Relaxed structures: Nb2CN

The amount of W in Nb2CN was varied, by putting it in place of one Nb atom (site 3 of 4) in cells of 32 and 8 atoms. In each cell the atoms and the lattice relaxed.

Nb2CN (P3m1), relaxed in LDA (GPAW):
{"group": "P3m1", "cell": {"a": 3.073, "c": 10.47}, "sites": [["C", "1a", 0, 0, 0.499], ["C", "1c", "2/3", "1/3", 0.7538], ["N", "1a", 0, 0, 0.0015], ["N", "1b", "1/3", "2/3", 0.2457], ["Nb", "1b", "1/3", "2/3", 0.6158], ["Nb", "1b", "1/3", "2/3", 0.8845], ["Nb", "1c", "2/3", "1/3", 0.1163], ["Nb", "1c", "2/3", "1/3", 0.3833]]}

Nb2CN (P3m1), relaxed in r2SCAN-L (VASP):
{"group": "P3m1", "cell": {"a": 3.128, "c": 10.631}, "sites": [["C", "1a", 0, 0, 0.4991], ["C", "1c", "2/3", "1/3", 0.7537], ["N", "1a", 0, 0, 0.0013], ["N", "1b", "1/3", "2/3", 0.2458], ["Nb", "1b", "1/3", "2/3", 0.6159], ["Nb", "1b", "1/3", "2/3", 0.8828], ["Nb", "1c", "2/3", "1/3", 0.1174], ["Nb", "1c", "2/3", "1/3", 0.3839]]}

Nb2CN (P3m1), relaxed in HSE06 (our DFT code):
{"group": "P3m1", "cell": {"a": 3.106, "c": 10.522}, "sites": [["C", "1a", 0, 0, 0.4992], ["C", "1c", "2/3", "1/3", 0.7543], ["N", "1a", 0, 0, 0.0011], ["N", "1b", "1/3", "2/3", 0.2455], ["Nb", "1b", "1/3", "2/3", 0.6158], ["Nb", "1b", "1/3", "2/3", 0.8847], ["Nb", "1c", "2/3", "1/3", 0.1155], ["Nb", "1c", "2/3", "1/3", 0.3839]]}

Nb2CN (P3m1), relaxed in HISS (our DFT code):
{"group": "P3m1", "cell": {"a": 3.099, "c": 10.484}, "sites": [["C", "1a", 0, 0, 0.4992], ["C", "1c", "2/3", "1/3", 0.7544], ["N", "1a", 0, 0, 0.0008], ["N", "1b", "1/3", "2/3", 0.2456], ["Nb", "1b", "1/3", "2/3", 0.6158], ["Nb", "1b", "1/3", "2/3", 0.8845], ["Nb", "1c", "2/3", "1/3", 0.1156], ["Nb", "1c", "2/3", "1/3", 0.384]]}

W substituting for Nb (site 3 of 4) in Nb2CN (P3m1), 6.25% W, relaxed in r2SCAN (our DFT code):
{"group": "P3m1", "cell": {"a": 6.213, "c": 10.658}, "sites": [["C", "1b", "1/3", "2/3", 0.4995], ["C", "1c", "2/3", "1/3", 0.7528], ["C", "3d", 0.1644, 0.3287, 0.7501], ["C", "3d", 0.3312, 0.1656, 0.5005], ["N", "1a", 0, 0, 0.2458], ["N", "1b", "1/3", "2/3", 0.001], ["N", "3d", 0.3323, 0.1661, 0.0017], ["N", "3d", 0.5001, 0.0003, 0.2476], ["Nb", "1a", 0, 0, 0.8769], ["Nb", "1c", "2/3", "1/3", 0.1207], ["Nb", "1c", "2/3", "1/3", 0.3859], ["Nb", "3d", 0.0008, 0.5004, 0.616], ["Nb", "3d", 0.1667, 0.3333, 0.3853], ["Nb", "3d", 0.1672, 0.3345, 0.1196], ["Nb", "3d", 0.5005, 0.001, 0.8808], ["W", "1a", 0, 0, 0.6125]]}

W substituting for Nb (site 3 of 4) in Nb2CN (P3m1), 6.25% W, relaxed in PBEsol (our DFT code):
{"group": "P3m1", "cell": {"a": 6.155, "c": 10.638}, "sites": [["C", "1b", "1/3", "2/3", 0.4995], ["C", "1c", "2/3", "1/3", 0.7521], ["C", "3d", 0.1643, 0.3285, 0.7497], ["C", "3d", 0.3312, 0.1656, 0.5006], ["N", "1a", 0, 0, 0.2467], ["N", "1b", "1/3", "2/3", 0.0009], ["N", "3d", 0.3333, 0.1667, 0.0014], ["N", "3d", 0.5002, 0.0004, 0.2481], ["Nb", "1a", 0, 0, 0.8788], ["Nb", "1c", "2/3", "1/3", 0.1204], ["Nb", "1c", "2/3", "1/3", 0.3857], ["Nb", "3d", 0.0007, 0.5003, 0.6158], ["Nb", "3d", 0.1665, 0.3331, 0.3849], ["Nb", "3d", 0.1669, 0.3337, 0.1192], ["Nb", "3d", 0.5003, 0.0007, 0.8811], ["W", "1a", 0, 0, 0.6135]]}

W substituting for Nb (site 3 of 4) in Nb2CN (P3m1), 6.25% W, relaxed in r2SCAN-L (VASP):
{"group": "P3m1", "cell": {"a": 6.219, "c": 10.694}, "sites": [["C", "1b", "1/3", "2/3", 0.4996], ["C", "1c", "2/3", "1/3", 0.7524], ["C", "3d", 0.1645, 0.329, 0.75], ["C", "3d", 0.3315, 0.1657, 0.5005], ["N", "1a", 0, 0, 0.2464], ["N", "1b", "1/3", "2/3", 0.0005], ["N", "3d", 0.3323, 0.1661, 0.0015], ["N", "3d", 0.5001, 0.0002, 0.2481], ["Nb", "1a", 0, 0, 0.8771], ["Nb", "1c", "2/3", "1/3", 0.1209], ["Nb", "1c", "2/3", "1/3", 0.3857], ["Nb", "3d", 0.0007, 0.5004, 0.616], ["Nb", "3d", 0.1666, 0.3332, 0.3851], ["Nb", "3d", 0.1675, 0.335, 0.1199], ["Nb", "3d", 0.5005, 0.001, 0.8804], ["W", "1a", 0, 0, 0.6131]]}

W substituting for Nb (site 3 of 4) in Nb2CN (P3m1), 6.25% W, relaxed in r2SCAN+SOC (our DFT code):
{"group": "P3m1", "cell": {"a": 6.216, "c": 10.648}, "sites": [["C", "1b", "1/3", "2/3", 0.4994], ["C", "1c", "2/3", "1/3", 0.753], ["C", "3d", 0.1643, 0.3287, 0.7503], ["C", "3d", 0.3311, 0.1656, 0.5005], ["N", "1a", 0, 0, 0.2455], ["N", "1b", "1/3", "2/3", 0.0004], ["N", "3d", 0.3319, 0.1659, 0.0018], ["N", "3d", 0.5001, 0.0001, 0.2475], ["Nb", "1a", 0, 0, 0.877], ["Nb", "1c", "2/3", "1/3", 0.1203], ["Nb", "1c", "2/3", "1/3", 0.3858], ["Nb", "3d", 0.0008, 0.5004, 0.616], ["Nb", "3d", 0.1665, 0.3331, 0.3853], ["Nb", "3d", 0.1678, 0.3357, 0.1194], ["Nb", "3d", 0.5006, 0.0012, 0.8811], ["W", "1a", 0, 0, 0.6127]]}

W substituting for Nb (site 3 of 4) in Nb2CN (P3m1), 6.25% W, relaxed in HSE06 (our DFT code):
{"group": "P3m1", "cell": {"a": 6.171, "c": 10.597}, "sites": [["C", "1b", "1/3", "2/3", 0.5], ["C", "1c", "2/3", "1/3", 0.7529], ["C", "3d", 0.1644, 0.3288, 0.7503], ["C", "3d", 0.332, 0.166, 0.5004], ["N", "1a", 0, 0, 0.2458], ["N", "1b", "1/3", "2/3", 0.0006], ["N", "3d", 0.0001, 0.5, 0.2477], ["N", "3d", 0.3321, 0.1661, 0.0013], ["Nb", "1a", 0, 0, 0.8776], ["Nb", "1c", "2/3", "1/3", 0.12], ["Nb", "1c", "2/3", "1/3", 0.3858], ["Nb", "3d", 0.0009, 0.5004, 0.6159], ["Nb", "3d", 0.1668, 0.3337, 0.3854], ["Nb", "3d", 0.1673, 0.3346, 0.1189], ["Nb", "3d", 0.5005, 0.0009, 0.8817], ["W", "1a", 0, 0, 0.6122]]}

W substituting for Nb (site 3 of 4) in Nb2CN (P3m1), 6.25% W, relaxed in HISS (our DFT code) (doubtful: this method may have relaxed the cell to another structure than the given one):
{"group": "P3m1", "cell": {"a": 6.197, "c": 10.456}, "sites": [["C", "1b", "1/3", "2/3", 0.4981], ["C", "1c", "2/3", "1/3", 0.7548], ["C", "3d", 0.1635, 0.327, 0.7513], ["C", "3d", 0.3321, 0.166, 0.5009], ["N", "1a", 0, 0, 0.246], ["N", "1b", "1/3", "2/3", 0.9867], ["N", "3d", 0.3189, 0.1594, 0.0059], ["N", "3d", 0.5001, 0.0003, 0.2475], ["Nb", "1a", 0, 0, 0.8777], ["Nb", "1c", "2/3", "1/3", 0.1078], ["Nb", "1c", "2/3", "1/3", 0.3853], ["Nb", "3d", 0.0008, 0.5004, 0.6153], ["Nb", "3d", 0.1645, 0.329, 0.3861], ["Nb", "3d", 0.1796, 0.3592, 0.1178], ["Nb", "3d", 0.5044, 0.0088, 0.8856], ["W", "1a", 0, 0, 0.6122]]}

W substituting for Nb (site 3 of 4) in Nb2CN (P3m1), 25% W, relaxed in r2SCAN (our DFT code):
8
Lattice="1.5411 -2.6692 0 -3.0821 0 0 0 0 -10.6428" pbc="T T T"
Nb -1.541 -0.89 -9.32
C 0 -1.779 -7.922
W -1.541 -0.89 -6.528
C 0 0 -5.361
Nb 0 -1.779 -4.132
N -1.541 -0.89 -2.667
Nb 0 -1.779 -1.308
N 0 0 -0.012

W substituting for Nb (site 3 of 4) in Nb2CN (P3m1), 25% W, relaxed in PBEsol (our DFT code):
8
Lattice="1.5278 -2.6462 0 -3.0556 0 0 0 0 -10.625" pbc="T T T"
Nb -1.528 -0.882 -9.317
C 0 -1.764 -7.91
W -1.528 -0.882 -6.522
C 0 0 -5.349
Nb 0 -1.764 -4.117
N -1.528 -0.882 -2.665
Nb 0 -1.764 -1.298
N 0 0 -0.009

W substituting for Nb (site 3 of 4) in Nb2CN (P3m1), 25% W, relaxed in LDA (GPAW):
8
Lattice="1.5168 -2.6271 0 -3.0335 0 0 0 0 -10.5149" pbc="T T T"
Nb -1.517 -0.876 -9.232
C 0 -1.751 -7.835
W -1.517 -0.876 -6.458
C 0 0 -5.29
Nb 0 -1.751 -4.068
N -1.517 -0.876 -2.631
Nb 0 -1.751 -1.278
N 0 0 -0.011

W substituting for Nb (site 3 of 4) in Nb2CN (P3m1), 25% W, relaxed in r2SCAN-L (VASP):
8
Lattice="1.5438 -2.6739 0 -3.0875 0 0 0 0 -10.6795" pbc="T T T"
Nb -1.544 -0.891 -9.355
C 0 -1.783 -7.952
W -1.544 -0.891 -6.554
C 0 0 -5.375
Nb 0 -1.783 -4.14
N -1.544 -0.891 -2.679
Nb 0 -1.783 -1.313
N 0 0 -0.01

W substituting for Nb (site 3 of 4) in Nb2CN (P3m1), 25% W, relaxed in r2SCAN+SOC (our DFT code):
8
Lattice="1.5411 -2.6692 0 -3.0822 0 0 0 0 -10.6404" pbc="T T T"
Nb -1.541 -0.89 -9.318
C 0 -1.779 -7.921
W -1.541 -0.89 -6.527
C 0 0 -5.361
Nb 0 -1.779 -4.13
N -1.541 -0.89 -2.666
Nb 0 -1.779 -1.307
N 0 0 -0.012

W substituting for Nb (site 3 of 4) in Nb2CN (P3m1), 25% W, relaxed in HSE06 (our DFT code):
8
Lattice="1.5327 -2.6547 0 -3.0653 0 0 0 0 -10.5657" pbc="T T T"
Nb -1.533 -0.885 -9.268
C 0 -1.77 -7.87
W -1.533 -0.885 -6.479
C 0 0 -5.317
Nb 0 -1.77 -4.101
N -1.533 -0.885 -2.648
Nb 0 -1.77 -1.289
N 0 0 -0.009

W substituting for Nb (site 3 of 4) in Nb2CN (P3m1), 25% W, relaxed in HISS (our DFT code):
8
Lattice="1.5297 -2.6496 0 -3.0595 0 0 0 0 -10.515" pbc="T T T"
Nb -1.53 -0.883 -9.221
C 0 -1.766 -7.831
W -1.53 -0.883 -6.446
C 0 0 -5.292
Nb 0 -1.766 -4.084
N -1.53 -0.883 -2.638
Nb 0 -1.766 -1.282
N 0 0 -0.008
